Relaxed structures: Li7Sn2

Films of Li7Sn2 were cut with (100) or (110) faces. Each has the bulk's composition, and bare surfaces. The in-plane lattice was held at the bulk's, and all atoms relaxed.

The (100) surface of Li7Sn2 (Cmmm), 9.7 Å film, relaxed in PBEsol:
36
Lattice="13.6922 0 0 0 4.6617 0 0 0 21.444" pbc="T T F"
Li 4.95 0 6.512
Li 8.742 0 6.512
Li 2.386 2.331 6.668
Li 11.306 2.331 6.668
Li 0 0 6.798
Sn 6.846 2.331 6.871
Sn 2.466 0 8.193
Sn 11.226 0 8.193
Li 4.488 2.331 8.335
Li 9.204 2.331 8.335
Li 6.846 0 8.437
Li 0 2.331 8.36
Li 0 0 9.78
Li 2.212 2.331 9.769
Li 11.48 2.331 9.769
Sn 6.846 2.331 9.932
Li 4.678 0 10.115
Li 9.014 0 10.115
Li 2.168 0 11.329
Li 11.525 0 11.329
Sn 0 2.331 11.512
Li 6.846 0 11.664
Li 4.634 2.331 11.675
Li 9.058 2.331 11.675
Li 0 0 13.007
Li 2.358 2.331 13.109
Li 6.846 2.331 13.084
Li 11.334 2.331 13.109
Sn 4.38 0 13.251
Sn 9.312 0 13.251
Li 6.846 0 14.646
Sn 0 2.331 14.573
Li 4.46 2.331 14.776
Li 9.232 2.331 14.776
Li 1.896 0 14.932
Li 11.797 0 14.932

The (110) surface of Li7Sn2 (Cmmm), 11.9 Å film, relaxed in PBEsol:
27
Lattice="4.6617 0 0 0 8.3975 0 0 0 23.7902" pbc="T T F"
Li 0 2.068 6.754
Sn 0 4.765 6.809
Li 0 7.446 6.754
Li 2.331 3.344 7.737
Li 2.331 5.912 7.83
Li 2.331 0.41 7.994
Sn 0 0.667 9.284
Li 0 3.527 9.298
Li 0 6.215 9.306
Li 2.331 1.929 10.36
Sn 2.331 4.729 10.508
Li 2.331 7.552 10.518
Li 0 2.817 11.775
Li 0 5.609 11.895
Li 0 0.003 12.015
Li 2.331 3.665 13.272
Sn 2.331 6.489 13.282
Li 2.331 0.891 13.43
Sn 0 2.153 14.507
Li 0 5.002 14.484
Li 0 7.69 14.492
Li 2.331 2.41 15.796
Li 2.331 5.306 15.96
Li 2.331 7.873 16.053
Li 0 0.752 17.036
Li 0 3.771 17.036
Sn 0 6.452 16.981
